Relaxed structures: Hg2GeO4

Sheets with different numbers of (010) layers were taken from layered Hg2GeO4, stacked as in the bulk. Each sheet stands free in vacuum, and its atoms and in-plane lattice relaxed.

Hg2GeO4 (Fddd), relaxed in PBE+D3(BJ) (VASP):
{"group": "Fddd", "origin": 2, "cell": {"a": 6.667, "b": 10.806, "c": 11.683}, "sites": [["Ge", "8b", 0.125, 0.125, 0.625], ["Hg", "16f", 0.125, 0.3039, 0.125], ["O", "32h", 0.0206, 0.2696, 0.9578]]}

A sheet of Hg2GeO4 (Fddd), 1 layer, unstable to distortion according to a learned potential, relaxed in PBE+D3(BJ) (VASP):
7
Lattice="5.6934 0 0 -2.8467 5.7549 0 0 0 15.2776" pbc="T T F"
O 1.842 0.939 6.509
O 1.005 4.816 6.509
Hg 1.423 2.877 6.671
Ge 2.847 0 7.639
Hg -1.423 2.877 8.606
O 3.851 0.939 8.768
O -1.005 4.816 8.768

A sheet of Hg2GeO4 (Fddd), 2 layers, relaxed in PBE+D3(BJ) (VASP):
14
Lattice="7.7204 -0.1774 0 -4.0133 4.8916 0 0 0 17.9789" pbc="T T F"
O 3.61 1.385 6.422
O 0.097 3.329 6.422
Hg 1.854 2.357 6.581
Ge 3.86 -0.089 7.398
Hg -2.007 2.446 8.276
O 5.327 0.249 8.364
O -1.62 4.465 8.364
O 0.387 2.019 9.615
O 3.32 2.695 9.615
Hg 0 0 9.702
Ge 1.854 2.357 10.581
Hg 3.86 -0.089 11.398
O 2.103 0.884 11.557
O 1.604 3.831 11.557
